Relaxed structures from a DFT study of Ir on Si's site in Si (Fd-3m); neutral

They can include metastable forms, forms that only their symmetry keeps from distorting, and reference structures, such as a clean host or a free molecule. Many lattices were held, and may come from another functional.

A supercell with the defect (1 Ir and 63 Si atoms, net moment 1 μB), relaxed in r2SCAN:
64
Lattice="0 0 10.8796 0 -10.8796 0 10.8796 0 0" pbc="T T T"
Ir 0.68 -10.2 0.679
Si 6.12 -10.2 0.679
Si 3.395 -7.485 0.685
Si 8.846 -7.485 0.673
Si 0.68 -4.76 0.679
Si 6.12 -4.76 0.679
Si 3.395 -2.034 0.673
Si 8.846 -2.034 0.685
Si 10.221 -8.861 2.017
Si 4.76 -8.841 2.038
Si 2.039 -6.12 2.038
Si 7.481 -6.121 2.041
Si 4.759 -3.399 2.041
Si 10.201 -3.4 2.038
Si 2.019 -0.658 2.017
Si 7.48 -0.679 2.038
Si 3.395 -10.194 3.393
Si 8.846 -10.205 3.393
Si 0.686 -7.485 3.393
Si 6.121 -7.481 3.398
Si 3.399 -4.759 3.398
Si 8.841 -4.76 3.398
Si 0.675 -2.034 3.393
Si 6.12 -2.039 3.398
Si 2.039 -8.841 4.759
Si 7.481 -8.838 4.758
Si 4.76 -6.12 4.758
Si 10.198 -6.121 4.758
Si 2.042 -3.399 4.758
Si 7.481 -3.399 4.758
Si 4.759 -0.682 4.758
Si 10.201 -0.679 4.759
Si 0.68 -10.199 6.119
Si 6.12 -10.2 6.119
Si 3.399 -7.481 6.119
Si 8.841 -7.481 6.118
Si 0.68 -4.76 6.119
Si 6.12 -4.76 6.119
Si 3.399 -2.039 6.118
Si 8.841 -2.038 6.119
Si 4.759 -8.838 7.48
Si 10.201 -8.841 7.479
Si 2.042 -6.121 7.48
Si 7.481 -6.12 7.479
Si 4.76 -3.399 7.479
Si 10.198 -3.398 7.48
Si 2.039 -0.679 7.479
Si 7.481 -0.682 7.48
Si 3.395 -10.205 8.844
Si 8.846 -10.194 8.844
Si 0.674 -7.485 8.844
Si 6.12 -7.481 8.84
Si 3.399 -4.76 8.84
Si 8.841 -4.759 8.84
Si 0.686 -2.034 8.844
Si 6.121 -2.039 8.84
Si 2.019 -8.861 10.22
Si 7.48 -8.84 10.2
Si 4.759 -6.121 10.197
Si 10.201 -6.12 10.2
Si 2.039 -3.4 10.2
Si 7.481 -3.398 10.197
Si 4.76 -0.679 10.2
Si 10.221 -0.658 10.22

A supercell with the defect (1 Ir and 215 Si atoms, net moment 1 μB), relaxed in r2SCAN:
216
Lattice="0 0 16.3194 0 -16.3194 0 16.3194 0 0" pbc="T T T"
Ir 0.626 -15.586 0.734
Si 6.12 -15.643 0.677
Si 11.562 -15.638 0.681
Si 3.374 -12.95 0.687
Si 8.84 -12.92 0.679
Si 14.26 -12.9 0.689
Si 0.679 -10.202 0.681
Si 6.111 -10.211 0.681
Si 11.55 -10.19 0.682
Si 3.401 -7.482 0.678
Si 8.838 -7.478 0.681
Si 14.28 -7.48 0.679
Si 0.683 -4.761 0.677
Si 6.124 -4.764 0.676
Si 11.571 -4.751 0.681
Si 3.41 -2.05 0.665
Si 8.842 -2.041 0.678
Si 14.31 -2.014 0.687
Si 2.017 -0.657 1.946
Si 4.761 -14.281 2.038
Si 10.2 -14.278 2.041
Si 2.032 -11.566 2.042
Si 7.479 -11.561 2.04
Si 12.903 -11.543 2.047
Si 4.757 -8.843 2.04
Si 10.193 -8.833 2.041
Si 15.638 -8.84 2.041
Si 2.04 -6.121 2.038
Si 7.479 -6.119 2.038
Si 12.921 -6.119 2.04
Si 4.766 -3.406 2.035
Si 10.202 -3.397 2.04
Si 15.641 -3.402 2.038
Si 7.481 -0.68 2.038
Si 12.926 -0.672 2.042
Si 15.597 -14.237 2.082
Si 3.374 -15.633 3.369
Si 8.84 -15.64 3.399
Si 14.26 -15.631 3.42
Si 0.671 -12.9 3.42
Si 6.119 -12.921 3.398
Si 11.555 -12.916 3.403
Si 3.396 -10.204 3.397
Si 8.837 -10.198 3.399
Si 14.276 -10.195 3.403
Si 0.681 -7.48 3.399
Si 6.118 -7.48 3.397
Si 11.558 -7.477 3.4
Si 3.4 -4.757 3.394
Si 8.84 -4.759 3.397
Si 14.281 -4.759 3.399
Si 0.673 -2.014 3.369
Si 6.117 -2.04 3.393
Si 11.564 -2.036 3.398
Si 2.04 -3.385 4.742
Si 4.744 -0.681 4.742
Si 2.032 -14.278 4.754
Si 7.479 -14.279 4.758
Si 12.903 -14.272 4.776
Si 4.757 -11.562 4.758
Si 10.195 -11.557 4.762
Si 15.632 -11.543 4.776
Si 2.038 -8.841 4.76
Si 7.477 -8.839 4.76
Si 12.917 -8.835 4.762
Si 4.758 -6.118 4.757
Si 10.198 -6.117 4.76
Si 15.639 -6.119 4.758
Si 7.478 -3.398 4.757
Si 12.921 -3.397 4.758
Si 10.201 -0.678 4.76
Si 15.638 -0.672 4.754
Si 0.679 -15.638 6.117
Si 6.111 -15.638 6.109
Si 11.55 -15.637 6.129
Si 3.396 -12.922 6.115
Si 8.837 -12.92 6.122
Si 14.276 -12.916 6.125
Si 0.678 -10.19 6.129
Si 6.117 -10.201 6.118
Si 11.559 -10.199 6.121
Si 3.399 -7.481 6.116
Si 8.839 -7.479 6.119
Si 14.28 -7.477 6.122
Si 0.679 -4.751 6.109
Si 6.12 -4.76 6.116
Si 11.561 -4.757 6.119
Si 3.397 -2.037 6.113
Si 8.841 -2.039 6.116
Si 14.282 -2.036 6.116
Si 4.757 -14.279 7.477
Si 10.193 -14.278 7.486
Si 15.638 -14.278 7.48
Si 2.038 -11.56 7.478
Si 7.477 -11.559 7.481
Si 12.917 -11.557 7.485
Si 4.758 -8.84 7.479
Si 10.198 -8.838 7.481
Si 15.638 -8.833 7.486
Si 2.04 -6.117 7.474
Si 7.479 -6.119 7.479
Si 12.919 -6.117 7.481
Si 4.759 -3.399 7.474
Si 10.2 -3.398 7.479
Si 15.639 -3.397 7.477
Si 2.039 -0.679 7.477
Si 7.477 -0.68 7.474
Si 12.92 -0.678 7.478
Si 3.401 -15.641 8.837
Si 8.838 -15.638 8.841
Si 14.28 -15.64 8.839
Si 0.681 -12.92 8.839
Si 6.118 -12.922 8.84
Si 11.558 -12.92 8.843
Si 3.399 -10.203 8.839
Si 8.839 -10.201 8.84
Si 14.28 -10.198 8.843
Si 0.679 -7.478 8.841
Si 6.12 -7.481 8.838
Si 11.561 -7.479 8.84
Si 3.401 -4.761 8.835
Si 8.841 -4.76 8.838
Si 14.282 -4.759 8.84
Si 0.682 -2.041 8.837
Si 6.121 -2.041 8.835
Si 11.563 -2.039 8.839
Si 2.04 -14.281 10.198
Si 7.479 -14.281 10.2
Si 12.921 -14.279 10.201
Si 4.758 -11.562 10.201
Si 10.198 -11.559 10.203
Si 15.639 -11.561 10.201
Si 2.04 -8.846 10.203
Si 7.479 -8.841 10.2
Si 12.919 -8.838 10.203
Si 4.76 -6.122 10.198
Si 10.201 -6.119 10.2
Si 15.641 -6.119 10.2
Si 2.041 -3.403 10.195
Si 7.482 -3.4 10.198
Si 12.922 -3.398 10.201
Si 4.763 -0.681 10.195
Si 10.205 -0.68 10.203
Si 15.641 -0.68 10.199
Si 0.683 -15.643 11.559
Si 6.124 -15.643 11.555
Si 11.571 -15.638 11.569
Si 3.4 -12.926 11.562
Si 8.84 -12.922 11.561
Si 14.281 -12.921 11.56
Si 0.679 -10.211 11.569
Si 6.12 -10.203 11.559
Si 11.561 -10.201 11.562
Si 3.401 -7.485 11.558
Si 8.841 -7.481 11.559
Si 14.282 -7.48 11.561
Si 0.684 -4.764 11.555
Si 6.122 -4.762 11.557
Si 11.563 -4.76 11.56
Si 3.405 -2.045 11.551
Si 8.845 -2.041 11.558
Si 14.286 -2.04 11.562
Si 4.766 -14.284 12.913
Si 10.202 -14.279 12.922
Si 15.641 -14.281 12.918
Si 2.04 -11.578 12.935
Si 7.478 -11.562 12.921
Si 12.921 -11.561 12.922
Si 4.759 -8.845 12.92
Si 10.2 -8.84 12.922
Si 15.639 -8.842 12.922
Si 2.041 -6.124 12.917
Si 7.482 -6.121 12.919
Si 12.922 -6.118 12.922
Si 4.762 -3.402 12.917
Si 10.205 -3.399 12.92
Si 15.644 -3.406 12.913
Si 2.047 -0.687 12.91
Si 7.484 -0.681 12.917
Si 12.938 -0.68 12.935
Si 3.41 -15.655 14.269
Si 8.842 -15.641 14.279
Si 14.31 -15.632 14.306
Si 0.673 -12.95 14.306
Si 6.117 -12.926 14.279
Si 11.564 -12.922 14.283
Si 3.397 -10.206 14.282
Si 8.841 -10.203 14.28
Si 14.282 -10.204 14.283
Si 0.682 -7.482 14.279
Si 6.121 -7.485 14.278
Si 11.563 -7.481 14.28
Si 3.405 -4.768 14.274
Si 8.845 -4.761 14.278
Si 14.286 -4.757 14.28
Si 0.695 -2.05 14.269
Si 6.128 -2.045 14.274
Si 11.566 -2.037 14.282
Si 7.481 -14.281 15.64
Si 12.926 -14.278 15.647
Si 4.744 -11.578 15.639
Si 10.201 -11.56 15.642
Si 15.638 -11.566 15.647
Si 2.039 -8.842 15.641
Si 7.477 -8.846 15.639
Si 12.92 -8.841 15.642
Si 4.763 -6.124 15.638
Si 10.205 -6.117 15.639
Si 15.641 -6.121 15.64
Si 2.047 -3.409 15.632
Si 7.484 -3.403 15.638
Si 12.938 -3.384 15.639
Si 4.769 -0.687 15.632
Si 10.203 -0.678 15.641
Si 2.017 -14.374 15.663
Si 15.734 -0.657 15.663

A supercell with the defect (1 Ir and 63 Si atoms, net moment 1 μB), relaxed in HSE06 with r2SCAN's correction to the forces for the k-mesh:
64
Lattice="0 0 10.8634 0 -10.8634 0 10.8634 0 0" pbc="T T T"
Ir 0.677 -10.183 0.681
Si 6.112 -10.185 0.678
Si 3.389 -7.477 0.685
Si 8.831 -7.473 0.672
Si 0.68 -4.754 0.678
Si 6.111 -4.754 0.677
Si 3.392 -2.034 0.67
Si 8.835 -2.031 0.685
Si 4.752 -8.826 2.037
Si 10.199 -8.841 2.022
Si 2.035 -6.109 2.037
Si 7.468 -6.11 2.04
Si 4.751 -3.393 2.04
Si 10.184 -3.394 2.037
Si 2.017 -0.659 2.013
Si 7.467 -0.677 2.038
Si 3.389 -10.178 3.386
Si 8.831 -10.191 3.39
Si 0.686 -7.473 3.39
Si 6.112 -7.47 3.393
Si 3.395 -4.753 3.392
Si 8.828 -4.754 3.393
Si 0.673 -2.031 3.386
Si 6.111 -2.037 3.392
Si 2.035 -8.826 4.754
Si 7.468 -8.823 4.754
Si 4.751 -6.109 4.754
Si 10.181 -6.11 4.754
Si 2.037 -3.392 4.751
Si 7.467 -3.393 4.754
Si 4.749 -0.68 4.751
Si 10.184 -0.677 4.754
Si 0.68 -10.185 6.109
Si 6.111 -10.186 6.11
Si 3.395 -7.471 6.11
Si 8.828 -7.47 6.11
Si 0.681 -4.754 6.11
Si 6.112 -4.754 6.11
Si 3.395 -2.037 6.108
Si 8.829 -2.037 6.11
Si 4.751 -8.824 7.47
Si 10.184 -8.826 7.469
Si 2.038 -6.112 7.472
Si 7.467 -6.109 7.47
Si 4.751 -3.393 7.47
Si 10.182 -3.393 7.47
Si 2.035 -0.677 7.468
Si 7.47 -0.68 7.472
Si 3.392 -10.193 8.829
Si 8.835 -10.178 8.833
Si 0.673 -7.477 8.833
Si 6.111 -7.471 8.826
Si 3.395 -4.755 8.826
Si 8.829 -4.753 8.826
Si 0.688 -2.034 8.829
Si 6.114 -2.037 8.826
Si 2.017 -8.85 10.204
Si 7.467 -8.826 10.187
Si 4.749 -6.113 10.184
Si 10.184 -6.109 10.187
Si 2.035 -3.395 10.186
Si 7.47 -3.392 10.184
Si 4.753 -0.678 10.186
Si 10.208 -0.659 10.204

A supercell with the defect (1 Ir and 63 Si atoms, net moment 1 μB), relaxed in PBEsol with r2SCAN's correction to the forces for the k-mesh:
64
Lattice="0 0 10.8716 0 -10.8716 0 10.8716 0 0" pbc="T T T"
Ir 0.69 -10.203 0.669
Si 6.116 -10.193 0.678
Si 3.395 -7.477 0.685
Si 8.846 -7.488 0.672
Si 0.681 -4.757 0.678
Si 6.118 -4.759 0.682
Si 3.387 -2.028 0.678
Si 8.836 -2.036 0.685
Si 10.232 -8.873 1.998
Si 4.756 -8.834 2.038
Si 2.037 -6.113 2.038
Si 7.479 -6.12 2.039
Si 4.753 -3.394 2.041
Si 10.193 -3.396 2.038
Si 2.012 -0.652 2.025
Si 7.472 -0.678 2.038
Si 3.395 -10.187 3.394
Si 8.847 -10.2 3.384
Si 0.687 -7.488 3.384
Si 6.119 -7.477 3.394
Si 3.397 -4.756 3.396
Si 8.836 -4.76 3.394
Si 0.674 -2.036 3.394
Si 6.115 -2.039 3.396
Si 2.037 -8.833 4.758
Si 7.479 -8.832 4.751
Si 4.757 -6.116 4.756
Si 10.191 -6.121 4.751
Si 2.04 -3.396 4.759
Si 7.475 -3.398 4.756
Si 4.755 -0.681 4.76
Si 10.192 -0.678 4.758
Si 0.681 -10.193 6.115
Si 6.118 -10.19 6.113
Si 3.397 -7.475 6.115
Si 8.836 -7.477 6.112
Si 0.677 -4.759 6.113
Si 6.116 -4.757 6.115
Si 3.395 -2.036 6.118
Si 8.834 -2.038 6.116
Si 4.753 -8.83 7.477
Si 10.193 -8.834 7.475
Si 2.04 -6.112 7.475
Si 7.475 -6.116 7.474
Si 4.755 -3.396 7.476
Si 10.19 -3.394 7.477
Si 2.034 -0.675 7.48
Si 7.471 -0.681 7.475
Si 3.387 -10.194 8.843
Si 8.836 -10.187 8.836
Si 0.674 -7.477 8.836
Si 6.115 -7.475 8.833
Si 3.395 -4.753 8.836
Si 8.834 -4.756 8.833
Si 0.681 -2.028 8.844
Si 6.112 -2.036 8.836
Si 2.012 -8.846 10.219
Si 7.472 -8.833 10.194
Si 4.755 -6.112 10.19
Si 10.192 -6.113 10.194
Si 2.034 -3.392 10.196
Si 7.471 -3.396 10.19
Si 4.751 -0.675 10.196
Si 10.205 -0.652 10.22
